Relaxed structures: Ti2SiGe

In Ti2SiGe, every Ti atom was replaced by Zr, Hf or Ta. Each began in the structure of Ti2SiGe, and the atoms and the lattice relaxed within its symmetry.

Zr2SiGe (Pmmm), unstable to distortion according to a learned potential, relaxed in PBE (VASP):
{"group": "Pmmm", "cell": {"a": 3.828, "b": 3.96, "c": 4.98}, "sites": [["Ge", "1b", 0.5, 0, 0], ["Si", "1h", 0.5, 0.5, 0.5], ["Zr", "1c", 0, 0, 0.5], ["Zr", "1e", 0, 0.5, 0]]}

Hf2SiGe (Pmmm), held on the lattice of Ti2SiGe, relaxed in PBE (VASP):
{"group": "Pmmm", "cell": {"a": 3.666, "b": 3.792, "c": 4.443}, "sites": [["Ge", "1g", 0, 0.5, 0.5], ["Hf", "1a", 0, 0, 0], ["Hf", "1d", 0.5, 0, 0.5], ["Si", "1f", 0.5, 0.5, 0]]}
